Relaxed structures: Y8BiTe4Se3

One point defect at a time was put into Y8BiTe4Se3: Te-on-Se antisite; Se interstitial. The perfect cell has 32 atoms. Its lattice was held, and the atoms relaxed.

Y8BiTe4Se3 (R-3m), relaxed in r2SCAN:
{"group": "R-3m", "cell": {"a": 8.519, "c": 21.104}, "sites": [["Bi", "3a", 0, 0, 0], ["Se", "9e", 0, 0.5, 0], ["Te", "3b", 0, 0, 0.5], ["Te", "9d", 0, 0.5, 0.5], ["Y", "6c", 0, 0, 0.2616], ["Y", "18h", 0.0172, 0.5086, 0.2584]]}

Y8BiTe4Se3 (R-3m), relaxed in PBEsol:
{"group": "R-3m", "cell": {"a": 8.4, "c": 20.836}, "sites": [["Bi", "3a", 0, 0, 0], ["Se", "9e", 0, 0.5, 0], ["Te", "3b", 0, 0, 0.5], ["Te", "9d", 0, 0.5, 0.5], ["Y", "6c", 0, 0, 0.2609], ["Y", "18h", 0.0173, 0.5087, 0.2578]]}

A neutral Te-on-Se antisite in Y8BiTe4Se3 (R-3m), 32-atom cell, relaxed in r2SCAN:
{"group": "C2/m", "cell": {"a": 14.755, "b": 8.519, "c": 14.904, "beta": 109.27}, "sites": [["Bi", "2a", 0, 0, 0], ["Bi", "2d", 0, 0.5, 0.5], ["Se", "2b", 0, 0.5, 0], ["Se", "4e", 0.25, 0.25, 0], ["Se", "4f", 0.25, 0.25, 0.5], ["Te", "2c", 0, 0, 0.5], ["Te", "4i", 0.2468, 0, 0.2401], ["Te", "4i", 0.2495, 0, 0.7496], ["Te", "8j", 0.0004, 0.2498, 0.7495], ["Y", "4i", 0.128, 0.5, 0.8933], ["Y", "4i", 0.1377, 0, 0.8876], ["Y", "4i", 0.1379, 0.5, 0.3875], ["Y", "4i", 0.1406, 0, 0.3872], ["Y", "8j", 0.1231, 0.2666, 0.112], ["Y", "8j", 0.1346, 0.2535, 0.6182]]}

A neutral Te-on-Se antisite in Y8BiTe4Se3 (R-3m), 32-atom cell, relaxed in PBEsol:
{"group": "C2/m", "cell": {"a": 14.549, "b": 8.4, "c": 14.713, "beta": 109.25}, "sites": [["Bi", "2a", 0, 0, 0], ["Bi", "2d", 0, 0.5, 0.5], ["Se", "2b", 0, 0.5, 0], ["Se", "4e", 0.25, 0.25, 0], ["Se", "4f", 0.25, 0.25, 0.5], ["Te", "2c", 0, 0, 0.5], ["Te", "4i", 0.2464, 0, 0.2398], ["Te", "4i", 0.2493, 0, 0.7499], ["Te", "8j", 0.0005, 0.2492, 0.7492], ["Y", "4i", 0.1277, 0.5, 0.8921], ["Y", "4i", 0.1376, 0, 0.8872], ["Y", "4i", 0.1377, 0.5, 0.3862], ["Y", "4i", 0.14, 0, 0.3867], ["Y", "8j", 0.1234, 0.2667, 0.1129], ["Y", "8j", 0.1348, 0.2527, 0.6191]]}

A neutral Se interstitial in Y8BiTe4Se3 (R-3m), 32-atom cell, relaxed in r2SCAN:
33
Lattice="-8.5186 0 0 4.2593 -7.3773 0 0 4.9182 14.0694" pbc="T T T"
Se -6.338 -3.578 0.016
Se -2.31 -3.573 0.018
Se -4.325 0.195 0.63
Y -0.064 -4.62 1.539
Y -4.324 -4.846 1.642
Y -6.51 -1.255 1.673
Y -2.139 -1.253 1.675
Te -4.324 -2.428 3.415
Te -2.156 -6.129 3.529
Te 2.027 -6.129 3.529
Te -0.065 -2.455 3.612
Y -2.386 -3.659 5.362
Y 2.257 -3.66 5.362
Y -0.064 -0.017 5.395
Y -4.323 -0.217 5.453
Bi -0.065 -4.874 6.896
Se -0.064 2.314 6.929
Se 1.937 -1.352 6.981
Se -2.064 -1.35 6.982
Y -4.322 -2.552 8.296
Y -6.446 1.047 8.447
Y -2.2 1.051 8.448
Y -0.067 -2.55 8.949
Te -0.065 0.182 10.335
Te -6.742 3.384 10.263
Te -1.905 3.391 10.266
Te -4.321 -0.293 10.432
Se -0.07 -2.652 11.727
Y -4.324 2.109 12.187
Y -0.064 2.259 12.538
Y -2.006 -1.016 12.565
Y 1.878 -1.021 12.558
Bi 4.195 -2.406 13.945
